Relaxed structures: RuGa2

Hydrostatic pressure was applied to RuGa2. The atoms and the lattice relaxed at each pressure.

RuGa2 (Fddd), at 3 GPa, relaxed in r2SCAN (VASP):
{"group": "Fddd", "origin": 2, "cell": {"a": 4.701, "b": 8.131, "c": 8.654}, "sites": [["Ga", "16f", 0.125, 0.2941, 0.125], ["Ru", "8b", 0.125, 0.125, 0.625]]}

RuGa2 (Fddd), at 3 GPa, relaxed in PBEsol (Quantum ESPRESSO):
{"group": "Fddd", "origin": 2, "cell": {"a": 4.693, "b": 8.088, "c": 8.638}, "sites": [["Ga", "16f", 0.125, 0.2941, 0.125], ["Ru", "8b", 0.125, 0.125, 0.625]]}

RuGa2 (Fddd), at 6 GPa, relaxed in r2SCAN (VASP):
{"group": "Fddd", "origin": 2, "cell": {"a": 4.677, "b": 8.079, "c": 8.625}, "sites": [["Ga", "16f", 0.125, 0.2938, 0.125], ["Ru", "8b", 0.125, 0.125, 0.625]]}

RuGa2 (Fddd), at 6 GPa, relaxed in PBEsol (Quantum ESPRESSO):
{"group": "Fddd", "origin": 2, "cell": {"a": 4.668, "b": 8.037, "c": 8.608}, "sites": [["Ga", "16f", 0.125, 0.2938, 0.125], ["Ru", "8b", 0.125, 0.125, 0.625]]}

RuGa2 (Fddd), at 6 GPa, relaxed in LDA (SIESTA):
{"group": "Fddd", "origin": 2, "cell": {"a": 4.647, "b": 7.995, "c": 8.56}, "sites": [["Ga", "16f", 0.125, 0.2935, 0.125], ["Ru", "8b", 0.125, 0.125, 0.625]]}

RuGa2 (Fddd), at 9 GPa, relaxed in r2SCAN (VASP):
{"group": "Fddd", "origin": 2, "cell": {"a": 4.654, "b": 8.03, "c": 8.598}, "sites": [["Ga", "16f", 0.125, 0.2935, 0.125], ["Ru", "8b", 0.125, 0.125, 0.625]]}

RuGa2 (Fddd), at 9 GPa, relaxed in PBEsol (Quantum ESPRESSO):
{"group": "Fddd", "origin": 2, "cell": {"a": 4.646, "b": 7.99, "c": 8.58}, "sites": [["Ga", "16f", 0.125, 0.2935, 0.125], ["Ru", "8b", 0.125, 0.125, 0.625]]}

RuGa2 (Fddd), at 9 GPa, relaxed in LDA (SIESTA):
{"group": "Fddd", "origin": 2, "cell": {"a": 4.626, "b": 7.951, "c": 8.534}, "sites": [["Ga", "16f", 0.125, 0.2933, 0.125], ["Ru", "8b", 0.125, 0.125, 0.625]]}
